Relaxed structures: Ni2PAs

Films of Ni2PAs with (11-20) faces were cut to different thicknesses. Each has the bulk's composition, and bare surfaces. The in-plane lattice was held at the bulk's, and all atoms relaxed.

The (11-20) surface of Ni2PAs (P-6m2), 3.5 Å film, relaxed in PBEsol:
8
Lattice="4.9072 0 0 0 6.0526 0 0 0 14.7474" pbc="T T F"
As 2.454 0.504 6.15
P 0 3.531 6.367
Ni 1.213 2.018 7.374
Ni 3.695 2.018 7.374
Ni 1.213 5.044 7.374
Ni 3.695 5.044 7.374
P 0 0.504 8.38
As 2.454 3.531 8.598

The (11-20) surface of Ni2PAs (P-6m2), 5.2 Å film, relaxed in PBEsol:
12
Lattice="4.9072 0 0 0 6.0526 0 0 0 16.4949" pbc="T T F"
As 2.454 0.959 6.361
P 0 3.144 6.605
Ni 1.195 5.059 6.769
Ni 3.712 5.059 6.769
P 0 0.074 8.247
Ni 1.195 1.953 8.247
Ni 3.712 1.953 8.247
As 2.454 3.895 8.247
Ni 1.195 5.059 9.726
Ni 3.712 5.059 9.726
P 0 3.144 9.89
As 2.454 0.959 10.134

The (11-20) surface of Ni2PAs (P-6m2), 7.0 Å film, relaxed in PBEsol:
16
Lattice="4.9072 0 0 0 6.0526 0 0 0 18.2423" pbc="T T F"
As 2.454 0.927 6.326
P 0 3.195 6.539
Ni 1.193 5.069 6.802
Ni 3.714 5.069 6.802
Ni 1.194 1.974 8.132
Ni 3.714 1.974 8.132
P 0 0.014 8.323
As 2.454 3.97 8.329
As 2.454 0.944 9.914
P 0 3.041 9.919
Ni 1.194 5 10.11
Ni 3.714 5 10.11
Ni 1.193 2.043 11.44
Ni 3.714 2.043 11.44
P 0 0.169 11.703
As 2.454 3.953 11.917

The (11-20) surface of Ni2PAs (P-6m2), 8.7 Å film, relaxed in PBEsol:
20
Lattice="4.9072 0 0 0 6.0526 0 0 0 19.9897" pbc="T T F"
As 2.454 0.947 6.362
P 0 3.194 6.571
Ni 1.195 5.078 6.823
Ni 3.712 5.078 6.823
Ni 1.19 1.976 8.193
Ni 3.717 1.976 8.193
P 0 0.055 8.298
As 2.454 3.937 8.289
As 2.454 0.995 9.995
P 0 2.982 9.995
Ni 1.186 5.024 9.995
Ni 3.721 5.024 9.995
P 0 0.055 11.692
As 2.454 3.937 11.701
Ni 1.19 1.976 11.797
Ni 3.717 1.976 11.797
Ni 1.195 5.078 13.167
Ni 3.712 5.078 13.167
P 0 3.194 13.419
As 2.454 0.947 13.627
